Computed properties of YInAlN3 (P4mm)

YInAlN3 was built from ScInAlN3 (P4mm; itself made from ScN by substitution) by replacing Sc by Y.

Structure relaxed by PBEsol in the program VASP. Also run on that structure: the hybrid PBE0 (VASP) and r2SCAN (VASP). Relaxed separately: the machine-learned potential PET-OMat-S.

Computing times, on virtual CPUs of a shared server
Method | k-points | One run
PBEsol (VASP) | 9×9×2 | 5.2 min on 1 CPU
r2SCAN (VASP) | 9×9×2 | 5.3 min on 4 CPUs
PBE0 (VASP) | 5×5×1 | 4.3 min on 12 CPUs
PET-OMat-S | n/a | under 1 s on 1 CPU
One run is the wall time to compute the 12-atom cell from scratch, at fixed geometry with those k-points, plus any analysis of its bands, orbitals and charges, which differs between methods.

A machine-learned potential finds that this structure, once disturbed, distorts and gains at least 139 meV per atom.

The crystal is tetragonal (P4mm). Its primitive cell in JSON:
{"lattice_angstrom": [[3.2958, 0.0, 0.0], [0.0, 3.2958, 0.0], [0.0, 0.0, 13.3356]], "species": ["N", "N", "N", "N", "N", "N", "Al", "Al", "Y", "Y", "In", "In"], "fractional": [[0.0, 0.0, 0.1686], [0.5, 0.5, 0.3278], [0.0, 0.0, 0.4773], [0.5, 0.5, 0.665], [0.0, 0.0, 0.8523], [0.5, 0.5, 0.0119], [0.0, 0.0, 0.0112], [0.0, 0.0, 0.3247], [0.0, 0.0, 0.6573], [0.5, 0.5, 0.8474], [0.5, 0.5, 0.1692], [0.5, 0.5, 0.4873]]}

Y has 6 N at 2.19 to 2.60 Å; Al has 6 N at 2.04 to 2.33 Å; In has 6 N at 2.10 to 2.37 Å.

At 0 K, PET-OMat-S finds it unstable, with imaginary vibration at the zone centre (down to 306i cm⁻¹).

Property | PBEsol | PBE0 | PET-OMat-S | r2SCAN
Band gap (eV) | 0.00 | 1.71 | n/a | 0.41
Formation energy (eV/atom) | −0.820 | n/a | −0.706 | n/a
Volume per atom (Å³) | 12.07 | n/a | 12.43 | n/a

It has no band gap in PBEsol.